Crystal record: Nb2Co2In (P4/mbm)

The starting structure is a calculated one from the Alexandria database (agm002143852).

VASP relaxed the cell in r2SCAN, with PBE PAW potentials (Co, Nb_sv, In_d), a 450 eV cutoff, Gaussian smearing of 0.1 eV. A copy was also relaxed with PBEsol (VASP), the machine-learned potential SevenNet-0 and GAM (VASP).

Computing times, on virtual CPUs of a shared Intel Xeon server
Method | k-points | One run
r2SCAN (VASP) | 5×5×11 | not given
r2SCAN (GPAW) | 5×5×11 | 13 min on 8 CPUs
PBEsol (VASP) | 5×5×11 | not given
GAM (VASP) | 5×5×11 | not given
SevenNet-0 | n/a | under 1 s on 1 CPU
One run is the wall time to compute the 10-atom cell from scratch, at fixed geometry with those k-points, plus any analysis of its bands, orbitals and charges, which differs between methods.

The properties listed below are for a state with no moment on Co. GAM is a nonseparable gradient functional of the Minnesota family, made for molecules, including those with transition metals. The density of states is a broadened average over interpolated bands, and can be 20% or more from the value at the Fermi level itself.

Property | r2SCAN | PBEsol | SevenNet-0 | GAM
Formation energy (eV/atom) | −0.083 | −0.172 | −0.121 | 0.015
Volume per atom (Å³) | 15.16 | 14.87 | 15.49 | 15.50
Bulk modulus (GPa) | n/a | n/a | 165 | n/a
Density of states at E_F (states/eV per atom) | 0.70 | 0.73 | n/a | 0.78
Highest phonon at Γ (cm⁻¹) | n/a | n/a | 260 | 291

It has no band gap in r2SCAN, and the states at the Fermi level are mainly Co d and Nb d. The hybrid HSE06 in the program VASP has no result, as it failed a test of convergence.

At 0 K, GAM finds no imaginary vibration at the zone centre, though SevenNet-0 finds it unstable, with imaginary vibration in a supercell of 20 atoms (down to 122i cm⁻¹).

The crystal is tetragonal (P4/mbm). Its primitive cell in POSCAR format:
Nb2Co2In
1.0
7.0258 0 0
0 0 -7.0258
0 3.0707 0
Co Nb In
4 4 2
Direct
0.3738 0.8738 0.5
0.6262 0.1262 0.5
0.1262 0.3738 0.5
0.8738 0.6262 0.5
0.1684 0.6684 0
0.8316 0.3316 0
0.3316 0.1684 0
0.6684 0.8316 0
0 0 0.5
0.5 0.5 0.5